Relaxed structures: GeBi3SbTe7

Biaxial strain was applied to GeBi3SbTe7 in the (0001) plane. Positive strain is tensile. The atoms and the rest of the lattice relaxed, so that the only stress is the imposed one.

GeBi3SbTe7 (P3m1), relaxed in r2SCAN+rVV10 (VASP):
{"group": "P3m1", "cell": {"a": 4.339, "c": 24.391}, "sites": [["Bi", "1b", "1/3", "2/3", 0.1506], ["Bi", "1b", "1/3", "2/3", 0.4168], ["Bi", "1c", "2/3", "1/3", 0.5862], ["Ge", "1a", 0, 0, 0.9969], ["Sb", "1c", "2/3", "1/3", 0.8484], ["Te", "1a", 0, 0, 0.2222], ["Te", "1a", 0, 0, 0.5016], ["Te", "1a", 0, 0, 0.7799], ["Te", "1b", "1/3", "2/3", 0.658], ["Te", "1b", "1/3", "2/3", 0.9294], ["Te", "1c", "2/3", "1/3", 0.0648], ["Te", "1c", "2/3", "1/3", 0.3452]]}

GeBi3SbTe7 (P3m1), -1.2% biaxial strain in the (0001) plane, relaxed in r2SCAN+rVV10 (VASP):
{"group": "P3m1", "cell": {"a": 4.287, "c": 24.707}, "sites": [["Bi", "1b", "1/3", "2/3", 0.1502], ["Bi", "1b", "1/3", "2/3", 0.417], ["Bi", "1c", "2/3", "1/3", 0.5859], ["Ge", "1a", 0, 0, 0.997], ["Sb", "1c", "2/3", "1/3", 0.8488], ["Te", "1a", 0, 0, 0.2218], ["Te", "1a", 0, 0, 0.5016], ["Te", "1a", 0, 0, 0.7804], ["Te", "1b", "1/3", "2/3", 0.6577], ["Te", "1b", "1/3", "2/3", 0.9297], ["Te", "1c", "2/3", "1/3", 0.0646], ["Te", "1c", "2/3", "1/3", 0.3453]]}

GeBi3SbTe7 (P3m1), -1.2% biaxial strain in the (0001) plane, relaxed in rev-vdW-DF2 (VASP):
{"group": "P3m1", "cell": {"a": 4.316, "c": 24.225}, "sites": [["Bi", "1b", "1/3", "2/3", 0.1533], ["Bi", "1b", "1/3", "2/3", 0.4155], ["Bi", "1c", "2/3", "1/3", 0.5877], ["Ge", "1a", 0, 0, 0.9969], ["Sb", "1c", "2/3", "1/3", 0.8455], ["Te", "1a", 0, 0, 0.2271], ["Te", "1a", 0, 0, 0.5017], ["Te", "1a", 0, 0, 0.7749], ["Te", "1b", "1/3", "2/3", 0.6617], ["Te", "1b", "1/3", "2/3", 0.9279], ["Te", "1c", "2/3", "1/3", 0.0662], ["Te", "1c", "2/3", "1/3", 0.3417]]}

GeBi3SbTe7 (P3m1), +1.2% biaxial strain in the (0001) plane, relaxed in r2SCAN+rVV10 (VASP):
{"group": "P3m1", "cell": {"a": 4.391, "c": 24.059}, "sites": [["Bi", "1b", "1/3", "2/3", 0.1511], ["Bi", "1b", "1/3", "2/3", 0.4166], ["Bi", "1c", "2/3", "1/3", 0.5865], ["Ge", "1a", 0, 0, 0.9968], ["Sb", "1c", "2/3", "1/3", 0.8478], ["Te", "1a", 0, 0, 0.2227], ["Te", "1a", 0, 0, 0.5017], ["Te", "1a", 0, 0, 0.7793], ["Te", "1b", "1/3", "2/3", 0.6582], ["Te", "1b", "1/3", "2/3", 0.9292], ["Te", "1c", "2/3", "1/3", 0.0651], ["Te", "1c", "2/3", "1/3", 0.345]]}

GeBi3SbTe7 (P3m1), +1.2% biaxial strain in the (0001) plane, relaxed in rev-vdW-DF2 (VASP):
{"group": "P3m1", "cell": {"a": 4.421, "c": 23.578}, "sites": [["Bi", "1b", "1/3", "2/3", 0.1542], ["Bi", "1b", "1/3", "2/3", 0.415], ["Bi", "1c", "2/3", "1/3", 0.588], ["Ge", "1a", 0, 0, 0.9969], ["Sb", "1c", "2/3", "1/3", 0.8446], ["Te", "1a", 0, 0, 0.228], ["Te", "1a", 0, 0, 0.5017], ["Te", "1a", 0, 0, 0.7739], ["Te", "1b", "1/3", "2/3", 0.6621], ["Te", "1b", "1/3", "2/3", 0.9275], ["Te", "1c", "2/3", "1/3", 0.0668], ["Te", "1c", "2/3", "1/3", 0.3412]]}

GeBi3SbTe7 (P3m1), +2.4% biaxial strain in the (0001) plane, relaxed in r2SCAN+rVV10 (VASP):
{"group": "P3m1", "cell": {"a": 4.443, "c": 23.72}, "sites": [["Bi", "1b", "1/3", "2/3", 0.1516], ["Bi", "1b", "1/3", "2/3", 0.4164], ["Bi", "1c", "2/3", "1/3", 0.5868], ["Ge", "1a", 0, 0, 0.9967], ["Sb", "1c", "2/3", "1/3", 0.8472], ["Te", "1a", 0, 0, 0.2232], ["Te", "1a", 0, 0, 0.5018], ["Te", "1a", 0, 0, 0.7786], ["Te", "1b", "1/3", "2/3", 0.6586], ["Te", "1b", "1/3", "2/3", 0.9288], ["Te", "1c", "2/3", "1/3", 0.0654], ["Te", "1c", "2/3", "1/3", 0.3448]]}

GeBi3SbTe7 (P3m1), +2.4% biaxial strain in the (0001) plane, relaxed in rev-vdW-DF2 (VASP):
{"group": "P3m1", "cell": {"a": 4.474, "c": 23.261}, "sites": [["Bi", "1b", "1/3", "2/3", 0.1546], ["Bi", "1b", "1/3", "2/3", 0.4148], ["Bi", "1c", "2/3", "1/3", 0.5883], ["Ge", "1a", 0, 0, 0.9969], ["Sb", "1c", "2/3", "1/3", 0.8441], ["Te", "1a", 0, 0, 0.2284], ["Te", "1a", 0, 0, 0.5017], ["Te", "1a", 0, 0, 0.7735], ["Te", "1b", "1/3", "2/3", 0.6623], ["Te", "1b", "1/3", "2/3", 0.9272], ["Te", "1c", "2/3", "1/3", 0.0671], ["Te", "1c", "2/3", "1/3", 0.3411]]}

GeBi3SbTe7 (P3m1), +2.4% biaxial strain in the (0001) plane, other dimensions held, relaxed in r2SCAN+rVV10 (VASP):
{"group": "P3m1", "cell": {"a": 4.443, "c": 24.384}, "sites": [["Bi", "1b", "1/3", "2/3", 0.149], ["Bi", "1b", "1/3", "2/3", 0.4181], ["Bi", "1c", "2/3", "1/3", 0.5854], ["Ge", "1a", 0, 0, 0.9967], ["Sb", "1c", "2/3", "1/3", 0.8496], ["Te", "1a", 0, 0, 0.2189], ["Te", "1a", 0, 0, 0.5019], ["Te", "1a", 0, 0, 0.7827], ["Te", "1b", "1/3", "2/3", 0.6555], ["Te", "1b", "1/3", "2/3", 0.9299], ["Te", "1c", "2/3", "1/3", 0.0642], ["Te", "1c", "2/3", "1/3", 0.3481]]}

GeBi3SbTe7 (P3m1), +2.4% biaxial strain in the (0001) plane, other dimensions held, relaxed in rev-vdW-DF2 (VASP):
{"group": "P3m1", "cell": {"a": 4.474, "c": 23.912}, "sites": [["Bi", "1b", "1/3", "2/3", 0.1525], ["Bi", "1b", "1/3", "2/3", 0.4164], ["Bi", "1c", "2/3", "1/3", 0.5873], ["Ge", "1a", 0, 0, 0.9967], ["Sb", "1c", "2/3", "1/3", 0.8459], ["Te", "1a", 0, 0, 0.2246], ["Te", "1a", 0, 0, 0.502], ["Te", "1a", 0, 0, 0.7767], ["Te", "1b", "1/3", "2/3", 0.6596], ["Te", "1b", "1/3", "2/3", 0.9279], ["Te", "1c", "2/3", "1/3", 0.0661], ["Te", "1c", "2/3", "1/3", 0.3443]]}
